Cd4ZnSSe4 (R3m)

The starting structure is that of CdSe (F-43m), with 1/5 of the Cd replaced by Zn and 1/5 of the Se replaced by S in one ordered arrangement.

HSE06: hybrid DFT (our DFT code), gave the structure
r2SCAN: meta-GGA DFT (our DFT code), relaxed for itself
PET-MAD-S 1.6: machine-learned potential, relaxed for itself

Computing times, on virtual CPUs of a shared AMD EPYC server
Method | k-points | One run
HSE06 (our DFT code) | 7×7×7 | 78 s on 16 CPUs
HSE06 (VASP) | 4×4×4 | not given
r2SCAN (our DFT code) | 7×7×7 | 3.4 min on 1 CPU
mBEEF (VASP) | 7×7×7 | not given
r2SCAN+D3(BJ) (our DFT code) | 7×7×7 | 1.9 min on 2 CPUs
HISS (our DFT code) | 4×4×4 | 71 s on 4 CPUs
PET-MAD-S 1.6 | n/a | under 1 s on 1 CPU
One run is the wall time to compute the 10-atom cell from scratch, at fixed geometry with those k-points, plus any analysis of its bands, orbitals and charges, which differs between methods. Semilocal runs correct the energies, forces and stresses of HSE06 (VASP) and HISS (our DFT code) for a coarse k-mesh, and a single run's time leaves them out.

The formation energy's elemental references include the S8 molecule.

Property | HSE06 | r2SCAN | PET-MAD-S 1.6
Band gap (eV) | 1.56 | 1.09 | n/a
Formation energy (eV/atom) | −0.776 | −0.774 | −0.782
Volume per atom (Å³) | 27.08 | 26.88 | 26.86
Bulk modulus (GPa) | n/a | n/a | 52
Harmonic-mean electron mass (m_e) | n/a | 0.108 | n/a
Harmonic-mean hole mass (m_e) | n/a | 0.29 | n/a

In HSE06 the gap is direct; the valence edge is mainly Se p; the conduction edge is mainly Cd s and Se s. Local-orbital LDA in the program CP2K disagrees on the band gap, giving 0.33 eV. PBEsol in our DFT code disagrees on the band gap, giving 0.54 eV.

At 0 K, PBEsol in our DFT code finds no imaginary vibration at the zone centre.

The crystal is trigonal, R3m (No. 160, hexagonal axes), with a = 4.240 Å, c = 52.185 Å. Its sites are S 3a (0, 0, 0.9481); Zn 3a (0, 0, 0.2012); Se 3a (0, 0, 0.3488), 3a (0, 0, 0.7515), 3a (0, 0, 0.1540), 3a (0, 0, 0.5483); Cd 3a (0, 0, 0.9969), 3a (0, 0, 0.3996), 3a (0, 0, 0.8023), 3a (0, 0, 0.5994). Zn has 4 Se at 2.47 to 2.55 Å.